Magnetic moments of SmCo9NiAu3 (Fmm2)

The starting structure is that of PrCo10Ga3 (Fmm2), with Pr replaced by Sm, the Co on one of its sites replaced by Ni, and Ga replaced by Au.

Method
VASP relaxed the atoms and the lattice in PBE, with PBE PAW potentials (Co, Ni_pv, Sm_3, Au), a 520 eV cutoff, Gaussian smearing of 0.1 eV and 4×4×4 k-points along the computed cell's own vectors. The spins are collinear and spin–orbit coupling is left out, so no moment has an orbital part. An atom's moment is the part within a sphere round it, so the atoms' moments needn't add up to the cell's. In a test, such moments on V to Ni lay typically 0.2 to 0.4 μB from measured ordered moments.

Computing times, on virtual CPUs of a shared server
Method | k-points | Work | Runs | Total CPU time
PBE (VASP) | 4×4×4 | 1 cell of 28 atoms, relaxed | 2 | 3.6 h
A total includes any relaxation, mostly from another method's geometry, and further runs for band edges, spin states, other properties or references, whose cells and meshes can differ.

The 4f electrons of Sm are frozen in the core, as in Sm³⁺, so no computed moment includes theirs. By Hund's rules the free ion has 0.71 μB, from spin and orbit together, and a crystal's field can lower that. The PBE formation energy is against the pure elements, each relaxed by the same method, and has no fitted corrections. In a test on known compounds, such values lay typically 0.05 eV per atom from measured enthalpies, and over 0.18 in one case of ten.

Structure
The crystal is orthorhombic (Fmm2). Its 28-atom cell in fractional coordinates:
a, b, c = 8.241, 8.308, 8.258 Å; α, β, γ = 59.66°, 60.47°, 59.87°
Co 0.0008 0.0008 0.9992
Co 0.4982 0.4982 0.5018
Co 0.7846 0.5537 0.4463
Co 0.5537 0.7846 0.2154
Co 0.0673 0.2717 0.9327
Co 0.2717 0.0673 0.7283
Co 0.2113 0.4211 0.5789
Co 0.4211 0.2113 0.7887
Co 0.9319 0.7257 0.0681
Co 0.7257 0.9319 0.2743
Co 0.7061 0.303 0.0464
Co 0.303 0.7061 0.9445
Co 0.8069 0.2073 0.5514
Co 0.2073 0.8069 0.4345
Co 0.5655 0.4486 0.7927
Co 0.4486 0.5655 0.1931
Co 0.0555 0.9536 0.697
Co 0.9536 0.0555 0.2939
Ni 0.2998 0.9392 0.0608
Ni 0.9392 0.2998 0.7002
Sm 0.7471 0.7471 0.7529
Sm 0.2471 0.2471 0.2529
Au 0.4439 0.8171 0.5561
Au 0.8171 0.4439 0.1829
Au 0.6845 0.0637 0.9363
Au 0.0637 0.6845 0.3155
Au 0.5599 0.1847 0.4401
Au 0.1847 0.5599 0.8153

Spin moments in μB, without the 4f electrons of Sm, in the same order of atoms:
PBE: 1.51 1.62 1.69 1.69 1.62 1.62 1.71 1.71 1.66 1.66 1.72 1.72 1.72 1.72 1.72 1.72 1.72 1.72 0.70 0.70 −0.15 −0.15 0.06 0.06 0.07 0.07 0.06 0.06

Results
Net spin moment of the 28-atom cell, without the 4f electrons of Sm: PBE gives 30.74 μB
Formation energy: PBE gives 0.027 eV/atom
Volume: PBE gives 14.28 Å³ per atom

In PBE the state given has parallel spins, and no gap or one of under 0.1 eV. Its spins started with sizes of 2.5 μB on Co and 1.5 μB on Ni. The crystal was relaxed from a start with parallel spins. No other order was tried, so the true one is left open. The relaxation kept the symmetry of the atoms and their starting spins. Any distortions of under 0.02 Å were then averaged out.

As the formation energy is positive, the crystal is unstable against its elements in this method.